Computed properties of La2NiCu (P4/mmm)

La2NiCu was built from La2NiCu (P21/m) by relaxing it anew from a structure of space group P4/mmm.

r2SCAN: meta-GGA DFT (VASP), gave the structure
HSE06: hybrid DFT (VASP), at the r2SCAN geometry
PBEsol: plane-wave DFT (VASP), relaxed for itself
SevenNet-0: machine-learned potential, relaxed for itself

Computing times, on virtual CPUs of a shared Intel Xeon server
Method | k-points | One run
r2SCAN (VASP) | 10×10×5 | 2 min on 4 CPUs
PBEsol (VASP) | 10×10×5 | 2 min on 1 CPU
OFR2 (VASP) | 10×10×5 | 4.4 min on 1 CPU
HSE06 (VASP) | 8×8×4 | 9.5 min on 12 CPUs
SevenNet-0 | n/a | under 1 s on 1 CPU
One run is the wall time to compute the 4-atom cell from scratch, at fixed geometry with those k-points, plus any analysis of its bands, orbitals and charges, which differs between methods. HSE06 (VASP) takes its exact exchange from every second k-point along each axis.

A machine-learned potential finds that this structure, once disturbed, distorts and gains at least 78 meV per atom. The properties listed below are for a state with no moment on Ni. The Fermi velocity is from interpolated bands, which at times puts it 10 to 20% too low. HSE06 tends to make a metal's bands too wide and its moments too large, so a GGA is often nearer to measurement. The density of states is a broadened average over interpolated bands, and can be 20% or more from the value at the Fermi level itself.

The crystal is tetragonal (P4/mmm). Its primitive cell in extended XYZ format, in Å:
4
Lattice="3.5855 0 0 0 3.5855 0 0 0 7.1952" pbc="T T T"
Ni 1.793 1.793 0
Cu 1.793 1.793 3.598
La 0 0 1.722
La 0 0 5.473

Property | Method and value
Formation energy (eV/atom) | r2SCAN gives −0.159, PBEsol gives −0.135, SevenNet-0 gives −0.229
Volume per atom (Å³) | r2SCAN gives 23.12, PBEsol gives 22.11, SevenNet-0 gives 22.74
Density of states at E_F (states/eV per atom) | r2SCAN gives 0.94, HSE06 gives 0.60, PBEsol gives 1.11
Mean Fermi velocity (10⁵ m/s) | r2SCAN gives 4.1, HSE06 gives 6.5, PBEsol gives 3.6

It has no band gap in r2SCAN. It has none in HSE06 either. r2SCAN in the program GPAW has no result, as it didn't converge within the allowed steps. PBEsol in the program GPAW has no result, as it didn't converge within the allowed steps.

At 0 K, SevenNet-0 finds a vibration that is very soft or unstable. In r2SCAN another structure, of space group P21/m, lies 67 meV/atom lower.